Relaxed structures: HfTiCu

Biaxial strain was applied to HfTiCu in the (110) plane. Positive strain is tensile. Indices refer to the conventional cell of the ordered crystal (P4/nmm). The atoms and the rest of the lattice relaxed, so that the only stress is the imposed one.

HfTiCu (P4/nmm), relaxed in r2SCAN (VASP):
{"group": "P4/nmm", "origin": 2, "cell": {"a": 3.066, "c": 10.73}, "sites": [["Cu", "2c", 0.25, 0.25, 0.2745], ["Hf", "2c", 0.25, 0.25, 0.8993], ["Ti", "2c", 0.25, 0.25, 0.5824]]}

HfTiCu (P4/nmm), relaxed in PBEsol (VASP):
{"group": "P4/nmm", "origin": 2, "cell": {"a": 3.046, "c": 10.6}, "sites": [["Cu", "2c", 0.25, 0.25, 0.2757], ["Hf", "2c", 0.25, 0.25, 0.8989], ["Ti", "2c", 0.25, 0.25, 0.5819]]}

HfTiCu (P4/nmm), -1.5% biaxial strain in the (110) plane, relaxed in r2SCAN (VASP):
{"group": "Cmme", "cell": {"a": 4.271, "b": 4.402, "c": 10.57}, "sites": [["Cu", "4g", 0, 0.25, 0.7251], ["Hf", "4g", 0, 0.25, 0.1011], ["Ti", "4g", 0, 0.25, 0.4175]]}

HfTiCu (P4/nmm), -1.5% biaxial strain in the (110) plane, relaxed in PBEsol (VASP):
{"group": "Cmme", "cell": {"a": 4.243, "b": 4.375, "c": 10.441}, "sites": [["Cu", "4g", 0, 0.25, 0.7237], ["Hf", "4g", 0, 0.25, 0.1016], ["Ti", "4g", 0, 0.25, 0.418]]}

HfTiCu (P4/nmm), -0.75% biaxial strain in the (110) plane, relaxed in r2SCAN (VASP):
{"group": "Cmme", "cell": {"a": 4.303, "b": 4.369, "c": 10.65}, "sites": [["Cu", "4g", 0, 0.25, 0.7253], ["Hf", "4g", 0, 0.25, 0.1009], ["Ti", "4g", 0, 0.25, 0.4175]]}

HfTiCu (P4/nmm), -0.75% biaxial strain in the (110) plane, relaxed in PBEsol (VASP):
{"group": "Cmme", "cell": {"a": 4.276, "b": 4.341, "c": 10.521}, "sites": [["Cu", "4g", 0, 0.25, 0.724], ["Hf", "4g", 0, 0.25, 0.1014], ["Ti", "4g", 0, 0.25, 0.4181]]}

HfTiCu (P4/nmm), +0.75% biaxial strain in the (110) plane, relaxed in r2SCAN (VASP):
{"group": "Cmme", "cell": {"a": 4.304, "b": 4.368, "c": 10.811}, "sites": [["Cu", "4g", 0, 0.25, 0.2741], ["Hf", "4g", 0, 0.25, 0.8996], ["Ti", "4g", 0, 0.25, 0.5824]]}

HfTiCu (P4/nmm), +0.75% biaxial strain in the (110) plane, relaxed in PBEsol (VASP):
{"group": "Cmme", "cell": {"a": 4.276, "b": 4.34, "c": 10.68}, "sites": [["Cu", "4g", 0, 0.25, 0.2754], ["Hf", "4g", 0, 0.25, 0.8991], ["Ti", "4g", 0, 0.25, 0.5819]]}

HfTiCu (P4/nmm), +1.5% biaxial strain in the (110) plane, relaxed in r2SCAN (VASP):
{"group": "Cmme", "cell": {"a": 4.273, "b": 4.401, "c": 10.892}, "sites": [["Cu", "4g", 0, 0.25, 0.2737], ["Hf", "4g", 0, 0.25, 0.8998], ["Ti", "4g", 0, 0.25, 0.5824]]}

HfTiCu (P4/nmm), +1.5% biaxial strain in the (110) plane, relaxed in PBEsol (VASP):
{"group": "Cmme", "cell": {"a": 4.244, "b": 4.373, "c": 10.759}, "sites": [["Cu", "4g", 0, 0.25, 0.2751], ["Hf", "4g", 0, 0.25, 0.8994], ["Ti", "4g", 0, 0.25, 0.5818]]}

HfTiCu (P4/nmm), +1.5% biaxial strain in the (110) plane, other dimensions held, relaxed in r2SCAN (VASP):
{"group": "Cmme", "cell": {"a": 4.336, "b": 4.401, "c": 10.892}, "sites": [["Cu", "4g", 0, 0.25, 0.274], ["Hf", "4g", 0, 0.25, 0.8999], ["Ti", "4g", 0, 0.25, 0.5824]]}

HfTiCu (P4/nmm), +1.5% biaxial strain in the (110) plane, other dimensions held, relaxed in PBEsol (VASP):
{"group": "Cmme", "cell": {"a": 4.308, "b": 4.373, "c": 10.759}, "sites": [["Cu", "4g", 0, 0.25, 0.2752], ["Hf", "4g", 0, 0.25, 0.8995], ["Ti", "4g", 0, 0.25, 0.5818]]}
